Relaxed structures: Mg2SeTe

In Mg2SeTe, a fraction x of the Se atoms was replaced by S. Every composition used one cell of 8 atoms with 2 of these sites, and the atoms and the lattice relaxed.

Mg2SeTe (Pmn21), relaxed in rSCAN (VASP):
{"group": "Pmn2_1", "cell": {"a": 4.38, "b": 7.641, "c": 7.099}, "sites": [["Mg", "2a", 0, 0.5652, 0.5142], ["Mg", "2a", 0, 0.8991, 0.982], ["Se", "2a", 0, 0.5754, 0.8807], ["Te", "2a", 0, 0.9058, 0.3732]]}

Mg4SeSTe2 (Pm), relaxed in PBEsol (VASP):
{"group": "Pm", "cell": {"a": 6.943, "b": 4.317, "c": 7.576, "beta": 90.07}, "sites": [["Mg", "1a", 0.0246, 0, 0.1004], ["Mg", "1a", 0.4917, 0, 0.4462], ["Mg", "1b", 0.5272, 0.5, 0.8907], ["Mg", "1b", 0.9708, 0.5, 0.5623], ["S", "1b", 0.6152, 0.5, 0.5756], ["Se", "1a", 0.1177, 0, 0.4276], ["Te", "1a", 0.6252, 0, 0.0984], ["Te", "1b", 0.1276, 0.5, 0.8987]]}

Mg4SeSTe2 (Pm), relaxed in LDA (GPAW):
{"group": "Pm", "cell": {"a": 6.875, "b": 4.269, "c": 7.487, "beta": 90.08}, "sites": [["Mg", "1a", 0.0243, 0, 0.1003], ["Mg", "1a", 0.4916, 0, 0.4458], ["Mg", "1b", 0.5267, 0.5, 0.891], ["Mg", "1b", 0.971, 0.5, 0.5625], ["S", "1b", 0.6153, 0.5, 0.5754], ["Se", "1a", 0.118, 0, 0.4278], ["Te", "1a", 0.6255, 0, 0.0984], ["Te", "1b", 0.1278, 0.5, 0.8988]]}

Mg4SeSTe2 (Pm), relaxed in rSCAN (VASP):
{"group": "Pm", "cell": {"a": 6.987, "b": 4.321, "c": 7.576, "beta": 90.05}, "sites": [["Mg", "1a", 0.0225, 0, 0.1011], ["Mg", "1a", 0.4919, 0, 0.4449], ["Mg", "1b", 0.5247, 0.5, 0.89], ["Mg", "1b", 0.9717, 0.5, 0.5635], ["S", "1b", 0.6168, 0.5, 0.5759], ["Se", "1a", 0.1187, 0, 0.4274], ["Te", "1a", 0.6259, 0, 0.0967], ["Te", "1b", 0.1279, 0.5, 0.9005]]}

Mg2STe (Pmn21), relaxed in PBEsol (VASP):
{"group": "Pmn2_1", "cell": {"a": 4.257, "b": 7.526, "c": 6.809}, "sites": [["Mg", "2a", 0, 0.5513, 0.5233], ["Mg", "2a", 0, 0.891, 0.9666], ["S", "2a", 0, 0.5733, 0.8861], ["Te", "2a", 0, 0.8952, 0.3741]]}

Mg2STe (Pmn21), relaxed in LDA (CP2K):
{"group": "Pmn2_1", "cell": {"a": 4.25, "b": 7.481, "c": 6.837}, "sites": [["Mg", "2a", 0, 0.5521, 0.5247], ["Mg", "2a", 0, 0.8912, 0.9673], ["S", "2a", 0, 0.5727, 0.8862], ["Te", "2a", 0, 0.8966, 0.3718]]}
